Computed properties of PbGe2Br6 (C2/m)

PbGe2Br6 was derived from PbGe2F6 (C2/m) by replacing F by Br.

How was it computed?
Structure relaxed by r2SCAN in our DFT code. Also run on that structure: the hybrid HSE06 (our DFT code).

Computing times, on virtual CPUs of a shared AMD EPYC server
Method | k-points | One run
r2SCAN (our DFT code) | 4×4×5 | 69 s on 1 CPU
LAK (VASP) | 4×4×5 | not given
HSE06 (our DFT code) | 2×2×3 | 58 s on 1 CPU
DD-r2SCANH (our DFT code) | 2×2×3 | 96 s on 1 CPU
One run is the wall time to compute the 9-atom cell from scratch, at fixed geometry with those k-points, plus any analysis of its bands, orbitals and charges, which differs between methods. One run of DD-r2SCANH (our DFT code) leaves out the run for its permittivity.

An atom moved by 1.2 Å as the cell relaxed, so its bonds may not be those that it was built with. The cell's proportions changed by 62% as it relaxed. Spin-orbit coupling is left out of the properties listed below, though the crystal holds Pb. The formation energy's elemental references include the Br2 molecule.

Where are the atoms?
data_PbGe2Br6
_symmetry_space_group_name_H-M 'C2/m'
_symmetry_Int_Tables_number 12
_cell_length_a 14.918
_cell_length_b 8.742
_cell_length_c 6.85
_cell_angle_alpha 90
_cell_angle_beta 106.88
_cell_angle_gamma 90
loop_
_atom_site_label
_atom_site_fract_x
_atom_site_fract_y
_atom_site_fract_z
Br1 0.1186 0 0.7046
Br2 0.1651 0.211 0.1884
Ge1 0.245 0 0.0385
Pb1 0 0 0

What does the calculation predict?
Property | Method and value
Band gap (eV) | r2SCAN gives 3.54, HSE06 gives 4.02
Formation energy (eV/atom) | r2SCAN gives −0.811
Volume per atom (Å³) | r2SCAN gives 47.49
Harmonic-mean electron mass (m_e) | r2SCAN gives 0.977

In r2SCAN the gap is indirect; the valence edge is mainly Br p; the conduction edge is mainly Pb p and Ge p. In VASP, PBEsol gives a volume per atom of 42.51 Å³ (while in our DFT code it gives 43.40 Å³). Local-orbital LDA in the program SIESTA disagrees on the volume per atom, giving 35.46 Å³. The hybrid DD-r2SCANH in our DFT code disagrees on the band gap, giving 5.52 eV.

What is known of its stability?
At 0 K, r2SCAN finds a vibration that is very soft or unstable, though local-orbital LDA in the program SIESTA finds no imaginary vibration at the zone centre.